Relaxed structures: InNbSe2Te2

In InNbSe2Te2, one Te atom in 8 was replaced by S or Cl. All runs used one cell of 24 atoms, in which the atoms and the lattice relaxed.

S substituting for Te in InNbSe2Te2 (P2/m), 1 in 8, relaxed in PBE+D3(BJ) (VASP):
24
Lattice="-5.9655 0 6.8563 6.178 0 7.0285 -6.0718 7.3306 -0.0861" pbc="T T T"
Te -1.815 1.833 1.118
Se -4.561 3.695 1.976
Se -4.561 7.33 2.03
In -6.054 5.492 3.394
In 0.034 1.833 3.465
Se -1.434 0.004 4.858
Se -1.434 3.661 4.858
Te -4.148 5.534 5.729
Te -4.134 1.833 5.81
S 1.622 1.833 5.872
Nb 0.198 0.137 6.848
Nb 0.198 3.528 6.848
Nb -5.983 3.687 6.853
Nb 0.089 7.309 6.939
Te -7.732 5.54 7.958
Te -1.66 5.456 8.044
Te -1.647 1.833 8.101
Se -4.454 7.301 8.918
Se -4.455 3.666 8.973
In -5.947 5.504 10.336
In 0.289 1.833 10.464
Se -1.305 0.041 11.803
Se -1.305 3.624 11.803
Te -4.042 5.462 12.671

Cl substituting for Te in InNbSe2Te2 (P2/m), 1 in 8, relaxed in PBE+D3(BJ) (VASP):
24
Lattice="-5.9425 0 6.708 6.3477 0 7.0458 -6.1451 7.4881 -0.1689" pbc="T T T"
Te -1.754 1.872 1.123
Se -4.618 3.606 1.946
Se 1.625 0.041 2.141
In -5.995 5.58 3.186
In 0.11 1.872 3.456
Se -7.347 7.433 4.626
Se -1.202 3.799 4.795
Te -4.138 1.872 5.52
Te -4.116 5.591 5.606
Cl 1.561 1.872 5.973
Nb -5.838 0.103 6.749
Nb -5.838 3.641 6.749
Nb -5.911 7.209 6.823
Nb 0.234 4.023 6.992
Te -1.618 1.872 7.671
Te -7.763 5.522 7.799
Te -1.618 5.71 7.968
Se -4.318 3.703 8.849
Se 1.73 0.139 8.991
In -0.194 1.872 10.107
In -5.792 5.652 10.063
Se -7.228 7.443 11.532
Se -1.083 3.789 11.701
Te -3.914 5.641 12.483
